Relaxed structures: CsScO2

In CsScO2, every Sc atom was replaced by La, Er or Lu. Each began in the structure of CsScO2, and the atoms and the lattice relaxed within its symmetry.

CsScO2 (R-3m), relaxed in PBEsol:
{"group": "R-3m", "cell": {"a": 3.304, "c": 19.907}, "sites": [["Cs", "3a", 0, 0, 0], ["O", "6c", 0, 0, 0.2191], ["Sc", "3b", 0, 0, 0.5]]}

CsLaO2 (R-3m), relaxed in PBEsol:
{"group": "R-3m", "cell": {"a": 3.737, "c": 20.42}, "sites": [["Cs", "3a", 0, 0, 0], ["La", "3b", 0, 0, 0.5], ["O", "6c", 0, 0, 0.2237]]}

CsLuO2 (R-3m), relaxed in PBEsol:
{"group": "R-3m", "cell": {"a": 3.435, "c": 20.22}, "sites": [["Cs", "3a", 0, 0, 0], ["Lu", "3b", 0, 0, 0.5], ["O", "6c", 0, 0, 0.2213]]}

CsErO2 (R-3m), held on the lattice of CsScO2, spin-polarized, relaxed in PBEsol:
{"group": "R-3m", "cell": {"a": 3.304, "c": 19.907}, "sites": [["Cs", "3a", 0, 0, 0], ["Er", "3b", 0, 0, 0.5], ["O", "6c", 0, 0, 0.2241]]}
